Computed properties of Mn2SSe (P3m1)

Mn2SSe was derived from Cd2SSe (P3m1; itself made from CdS by substitution) by replacing Cd by Zn, then replacing Zn by Mn.

Method
GPAW relaxed the cell in PBEsol, with GPAW's PBE PAW data sets, plane waves to 550 eV, Gaussian smearing of 0.1 eV. A copy was also relaxed with the machine-learned potential PET-OMat-S.

Computing times, on virtual CPUs of a shared server
Method | k-points | One run
PBEsol (GPAW) | 11×11×6 | 3.8 min on 2 CPUs
PET-OMat-S | n/a | under 1 s on 1 CPU
One run is the wall time to compute the 4-atom cell from scratch, at fixed geometry with those k-points, plus any analysis of its bands, orbitals and charges, which differs between methods.

The density of states is a broadened average over interpolated bands, and can be 20% or more from the value at the Fermi level itself. The orbitals' densities at the program's own Fermi level add up to more than the PBEsol density of states. Two such values in three are over 10% too low, and some by half. The formation energy's elemental references include antiferromagnetic fcc Mn and the S8 molecule. The Fermi velocity is from interpolated bands, which at times puts it 10 to 20% too low. Bulk Mn2SSe was computed with parallel spins. At its relaxed geometry under PBEsol, the lower of two antiparallel starts ends about 285 meV per magnetic atom lower, so the moment, gap and stability given are not the ground state's.

Structure
The crystal is trigonal (P3m1). Its primitive cell in extended XYZ format, in Å:
4
Lattice="4.0276 0 0 -2.0138 3.488 0 0 0 6.5426" pbc="T T T"
S 2.014 1.163 2.49
Se 0 0 5.717
Mn 0 0 3.173
Mn 2.014 1.163 0.095

Properties
Property | PBEsol | PET-OMat-S
Formation energy (eV/atom) | −0.218 | −0.443
Spin moment per atom (μB) | 2.45 | n/a
Volume per atom (Å³) | 22.98 | 24.28
Bulk modulus (GPa) | n/a | 52
Density of states at E_F (states/eV per atom) | 0.42 | n/a
Mean Fermi velocity (10⁵ m/s) | 1.8 | n/a

It has no band gap in PBEsol, and the states at the Fermi level are mainly Mn d. Local-orbital BLYP in the program SIESTA disagrees on the formation energy, giving −0.618 eV/atom.

Stability
At 0 K, PET-OMat-S finds no imaginary vibration in a supercell of 32 atoms.